Relaxed structures: Y6AlC2Pb

Biaxial strain was applied to Y6AlC2Pb in the (001) plane. Positive strain is tensile. The atoms and the rest of the lattice relaxed, so that the only stress is the imposed one.

Y6AlC2Pb (P4/mmm), -1% biaxial strain in the (001) plane, relaxed in LDA (Quantum ESPRESSO):
{"group": "P4/mmm", "cell": {"a": 4.755, "c": 9.642}, "sites": [["Al", "1a", 0, 0, 0], ["C", "2h", 0.5, 0.5, 0.2509], ["Pb", "1b", 0, 0, 0.5], ["Y", "1c", 0.5, 0.5, 0], ["Y", "1d", 0.5, 0.5, 0.5], ["Y", "4i", 0, 0.5, 0.2438]]}

Y6AlC2Pb (P4/mmm), -2% biaxial strain in the (001) plane, relaxed in LDA (Quantum ESPRESSO):
{"group": "P4/mmm", "cell": {"a": 4.707, "c": 9.677}, "sites": [["Al", "1a", 0, 0, 0], ["C", "2h", 0.5, 0.5, 0.2511], ["Pb", "1b", 0, 0, 0.5], ["Y", "1c", 0.5, 0.5, 0], ["Y", "1d", 0.5, 0.5, 0.5], ["Y", "4i", 0, 0.5, 0.2437]]}

Y6AlC2Pb (P4/mmm), -3% biaxial strain in the (001) plane, relaxed in LDA (Quantum ESPRESSO):
{"group": "P4/mmm", "cell": {"a": 4.659, "c": 9.715}, "sites": [["Al", "1a", 0, 0, 0], ["C", "2h", 0.5, 0.5, 0.2514], ["Pb", "1b", 0, 0, 0.5], ["Y", "1c", 0.5, 0.5, 0], ["Y", "1d", 0.5, 0.5, 0.5], ["Y", "4i", 0, 0.5, 0.2435]]}

Y6AlC2Pb (P4/mmm), -3% biaxial strain in the (001) plane, other dimensions held, relaxed in LDA (Quantum ESPRESSO):
{"group": "P4/mmm", "cell": {"a": 4.659, "c": 9.608}, "sites": [["Al", "1a", 0, 0, 0], ["C", "2h", 0.5, 0.5, 0.2513], ["Pb", "1b", 0, 0, 0.5], ["Y", "1c", 0.5, 0.5, 0], ["Y", "1d", 0.5, 0.5, 0.5], ["Y", "4i", 0, 0.5, 0.2435]]}
